Computed properties of WTaS3Se (Pm)

This crystal was built from WMoS3Se (Pm; itself made from WS2 by substitution) by replacing Mo by Ta.

How was it computed?
VASP relaxed the cell in PBE+D3(BJ), with PBE PAW potentials (S, Se, Ta_pv, W_sv), a 450 eV cutoff, Gaussian smearing of 0.1 eV. That geometry also served for LAK (VASP).

Computing times, on virtual CPUs of a shared server
Method | k-points | One run
PBE+D3(BJ) (VASP) | 6×11×3 | 4.9 min on 2 CPUs
LAK (VASP) | 6×11×3 | 4.9 min on 6 CPUs
One run is the wall time to compute the 12-atom cell from scratch, at fixed geometry with those k-points, plus any analysis of its bands, orbitals and charges, which differs between methods.

The density of states is a broadened average over interpolated bands, and can be 20% or more from the value at the Fermi level itself. The formation energy's elemental references include the S8 molecule.

What does the calculation predict?
Property | PBE+D3(BJ) | LAK
Formation energy (eV/atom) | −0.951 | n/a
Volume per atom (Å³) | 18.76 | n/a
Density of states within 0.4 eV of E_F (states/eV per atom) | 0.42 | 0.37

It has no band gap in PBE+D3(BJ), and the states at the Fermi level are mainly W d and Ta d.

Where are the atoms?
The crystal is monoclinic (Pm). Its primitive cell in extended XYZ format, in Å:
12
Lattice="5.6524 0 -0.006 0 3.2632 0 -0.0129 0 12.2058" pbc="T T T"
S 0.955 1.632 7.609
S 0.961 1.632 10.686
S 4.73 1.632 4.601
S 3.733 0 7.579
S 1.862 0 1.544
S 3.731 0 10.704
Se 4.725 1.632 1.302
Se 1.86 0 4.773
Ta 4.681 1.632 9.141
Ta 3.795 0 3.056
W 0.921 1.632 3.059
W 1.884 0 9.144